Relaxed structures: Ga3AlP3As

In Ga3AlP3As, every P atom was replaced by N or Sb. Each began in the structure of Ga3AlP3As, and the atoms and the lattice relaxed within its symmetry.

Ga3AlN3As (Amm2), relaxed in PBE (VASP):
{"group": "Amm2", "cell": {"a": 3.379, "b": 6.892, "c": 9.805}, "sites": [["Al", "2a", 0, 0, 0.4661], ["As", "2b", 0.5, 0, 0.6288], ["Ga", "2a", 0, 0, 0.0027], ["Ga", "4e", 0.5, 0.2228, 0.262], ["N", "2b", 0.5, 0, 0.1253], ["N", "4d", 0, 0.2414, 0.3765]]}
